Computed properties of HfV2O6 (C2)

This crystal was derived from HfTi2O6 (C2; itself made from TiO2 by substitution) by replacing Ti by V.

PBEsol: plane-wave DFT (VASP), gave the structure
PET-OMat-S: machine-learned potential, relaxed for itself

Computing times, on virtual CPUs of a shared server
Method | k-points | One run
PBEsol (VASP) | 6×6×5 | 3.6 min on 8 CPUs
PET-OMat-S | n/a | under 1 s on 1 CPU
One run is the wall time to compute the 9-atom cell from scratch, at fixed geometry with those k-points, plus any analysis of its bands, orbitals and charges, which differs between methods.

The relaxed crystal lies within 0.1 Å of the higher symmetry C222. In a test of crystals so near a higher symmetry, about one in twenty had stopped over 1 meV per atom short of its minimum. The density of states is a broadened average over interpolated bands, and can be 20% or more from the value at the Fermi level itself. PBEsol often misses the gap of magnetic compounds like this one. Bulk HfV2O6 was computed with parallel spins. At its relaxed geometry under PBEsol, one antiparallel start ends about 90 meV per magnetic atom higher, and no other order was tried.

The crystal is monoclinic (C2). Its primitive cell in fractional coordinates:
a, b, c = 5.826, 5.826, 6.353 Å; α, β, γ = 90°, 90°, 57.4°
O 0.2224 0.226 0.5014
O 0.4161 0.8053 0.8225
O 0.1947 0.5839 0.1775
O 0.8085 0.4157 0.1753
O 0.5843 0.1915 0.8247
O 0.774 0.7776 0.4986
V 0.9999 0.5009 0.3366
V 0.4991 0.0001 0.6634
Hf 0.501 0.499 0

Property | Method and value
Formation energy (eV/atom) | PBEsol gives −2.637
Spin moment per atom (μB) | PBEsol gives 0.22
Volume per atom (Å³) | PBEsol gives 20.18, PET-OMat-S gives 20.23
Bulk modulus (GPa) | PET-OMat-S gives 9
Density of states at E_F (states/eV per atom) | PBEsol gives 0.25

It has no band gap in PBEsol, and the states at the Fermi level are mainly V d.

At 0 K, PET-OMat-S finds no imaginary vibration in a supercell of 72 atoms.